Relaxed structures: Mg2AgGaS4

In Mg2AgGaS4, one S atom in 16 was replaced by P or Cl. All runs used one cell of 32 atoms, in which the atoms and the lattice relaxed.

P substituting for S in Mg2AgGaS4 (I-42m), 1 in 16, spin-polarized, relaxed in r2SCAN (VASP):
32
Lattice="5.7601 5.7601 0 -5.7235 5.7235 0.058 5.6864 0.0738 10.7155" pbc="T T T"
Ga 2.876 2.885 0.007
Ag 5.767 5.753 0.044
S 1.572 1.565 1.337
S -1.514 4.169 1.319
S 4.195 4.188 1.337
S 1.591 7.274 1.319
Mg 0.019 2.865 2.707
Mg -2.793 5.726 2.714
Mg 2.895 5.741 2.707
Mg 0.035 8.553 2.714
S 1.303 4.457 4.062
S -1.335 7.095 4.084
S 4.437 7.084 4.053
P 1.348 10.172 4.105
Ag 2.863 2.897 5.428
Ga -0.018 5.778 5.368
Ga 5.765 5.755 5.404
Ag 2.873 8.647 5.385
S 4.36 4.518 6.742
S 1.273 7.131 6.699
S 7.002 7.16 6.742
S 4.389 10.247 6.699
Mg 5.676 2.948 8.043
Mg 8.572 5.845 8.043
Mg 2.825 5.817 8.096
Mg 5.703 8.696 8.096
S 4.148 1.613 9.4
S 1.502 4.258 9.433
S 7.267 4.253 9.363
S 4.141 7.379 9.432
Ga 2.834 2.926 10.735
Ag 5.721 5.799 10.7

P substituting for S in Mg2AgGaS4 (I-42m), 1 in 16, spin-polarized, relaxed in PBEsol (VASP):
32
Lattice="5.7118 5.7118 0 -5.6762 5.6762 0.0605 5.6368 0.0751 10.7309" pbc="T T T"
Ga 2.851 2.861 0.007
Ag 5.714 5.709 0.039
S 1.543 1.532 1.321
S -1.483 4.152 1.304
S 4.18 4.169 1.321
S 1.56 7.195 1.304
Mg 0.019 2.837 2.711
Mg -2.775 5.671 2.726
Mg 2.875 5.693 2.711
Mg 0.041 8.487 2.726
S 1.306 4.406 4.081
S 4.388 7.035 4.083
S -1.35 7.062 4.11
P 1.366 10.058 4.144
Ag 2.832 2.88 5.436
Ga -0.023 5.735 5.366
Ga 5.726 5.698 5.414
Ag 2.861 8.562 5.404
S 4.3 4.467 6.733
S 1.272 7.089 6.69
S 6.957 7.124 6.733
S 4.334 10.152 6.69
Mg 5.622 2.925 8.052
Mg 2.797 5.772 8.109
Mg 8.498 5.802 8.052
Mg 5.652 8.627 8.109
S 4.124 1.588 9.432
S 7.188 4.236 9.392
S 1.467 4.245 9.468
S 4.12 7.304 9.464
Ag 5.67 5.753 10.714
Ga 2.805 2.907 10.755

Cl substituting for S in Mg2AgGaS4 (I-42m), 1 in 16, spin-polarized, relaxed in r2SCAN (VASP):
32
Lattice="5.7067 5.7067 0 -5.7377 5.7377 0.1161 5.6121 0.0946 10.8982" pbc="T T T"
Ga 2.822 2.885 0.002
Ag 5.677 5.736 0.08
S -1.472 4.154 1.326
S 1.553 7.179 1.326
S 1.538 1.584 1.381
S 4.123 4.169 1.381
Mg -2.756 5.737 2.64
Mg -0.03 8.463 2.64
Mg -0.006 2.867 2.809
Mg 2.839 5.713 2.809
Cl 1.531 9.883 3.762
S 4.389 7.025 4.146
S 1.221 4.486 4.184
S -1.405 7.112 4.166
Ag 2.812 2.895 5.499
Ga -0.094 5.801 5.516
Ga 5.658 5.755 5.683
Ag 3.019 8.395 5.756
S 1.139 7.166 6.888
S 4.248 10.274 6.888
S 4.148 4.518 6.973
S 6.895 7.265 6.973
Mg 5.551 2.967 8.186
Mg 8.447 5.862 8.186
Mg 2.657 5.854 8.326
Mg 5.559 8.757 8.326
S 7.16 4.254 9.509
S 4.065 1.642 9.598
S 1.384 4.322 9.739
S 3.996 7.418 9.66
Ag 5.611 5.803 10.812
Ga 2.759 2.947 10.943

Cl substituting for S in Mg2AgGaS4 (I-42m), 1 in 16, spin-polarized, relaxed in PBEsol (VASP):
32
Lattice="5.6681 5.6681 0 -5.6955 5.6955 0.0941 5.5934 0.0747 10.8958" pbc="T T T"
Ag 5.646 5.691 0.081
S -1.457 4.144 1.303
S 1.525 7.125 1.303
S 1.513 1.556 1.363
S 4.112 4.155 1.363
Mg -2.74 5.7 2.639
Mg -0.032 8.408 2.639
Mg -0.009 2.851 2.792
Mg 2.818 5.677 2.792
Cl 1.519 9.817 3.817
S 4.345 6.991 4.143
S 1.235 4.433 4.181
S -1.408 7.076 4.175
Ag 2.786 2.882 5.482
Ga -0.083 5.752 5.499
Ga 5.639 5.698 5.635
Ag 3.017 8.319 5.75
S 4.14 4.438 6.923
S 1.169 7.109 6.856
S 6.898 7.197 6.923
S 4.227 10.167 6.856
Mg 5.535 2.925 8.188
Mg 8.411 5.802 8.188
Mg 2.67 5.785 8.294
Mg 5.551 8.666 8.294
S 7.112 4.225 9.53
S 4.076 1.592 9.616
S 4.011 7.325 9.647
S 1.382 4.286 9.727
Ag 5.585 5.751 10.821
Ga 2.755 2.913 10.926
Ga 8.4 2.937 10.893
